Relaxed structures: TaAl

Films of TaAl with (11-20) faces were cut to different thicknesses. Each has the bulk's composition, and bare surfaces. Indices refer to the conventional cell of the ordered crystal (R-3m). On the cubic axes of the simpler crystal in which Al and Ta aren't told apart, (11-20) is of the type {110}. The in-plane lattice was held at the bulk's, and all atoms relaxed.

The (11-20) surface of TaAl (R-3m), 4.4 Å film, relaxed in PBE (Quantum ESPRESSO):
6
Lattice="4.9842 -0.0001 0 -1.7108 4.7597 0 0 0 15.9219" pbc="T T F"
Al 2.492 0 6.532
Ta -0.855 2.38 6.679
Ta 0 0 7.961
Al 1.637 2.38 7.961
Ta -0.855 2.38 9.243
Al 2.492 0 9.39

The (11-20) surface of TaAl (R-3m), 5.8 Å film, relaxed in PBE (Quantum ESPRESSO):
8
Lattice="4.9842 -0.0001 0 -1.7108 4.7597 0 0 0 17.3828" pbc="T T F"
Al 2.492 0 6.611
Ta -0.855 2.38 6.753
Ta 0 0 7.919
Al 1.637 2.38 7.914
Al 2.492 0 9.469
Ta -0.855 2.38 9.464
Ta 0 0 10.63
Al 1.637 2.38 10.772

The (11-20) surface of TaAl (R-3m), 7.3 Å film, relaxed in PBE (Quantum ESPRESSO):
10
Lattice="4.9842 -0.0001 0 -1.7108 4.7597 0 0 0 18.8437" pbc="T T F"
Al 2.492 0 6.578
Ta -0.855 2.38 6.703
Ta 0 0 7.941
Al 1.637 2.38 7.923
Al 2.492 0 9.422
Ta -0.855 2.38 9.422
Ta 0 0 10.902
Al 1.637 2.38 10.92
Ta -0.855 2.38 12.141
Al 2.492 0 12.266

The (11-20) surface of TaAl (R-3m), 8.8 Å film, relaxed in PBE (Quantum ESPRESSO):
12
Lattice="4.9842 -0.0001 0 -1.7108 4.7597 0 0 0 20.3047" pbc="T T F"
Al 2.492 0 6.59
Ta -0.855 2.38 6.747
Ta 0 0 7.888
Al 1.637 2.38 7.927
Al 2.492 0 9.441
Ta -0.855 2.38 9.466
Ta 0 0 10.839
Al 1.637 2.38 10.864
Al 2.492 0 12.378
Ta -0.855 2.38 12.416
Ta 0 0 13.558
Al 1.637 2.38 13.715
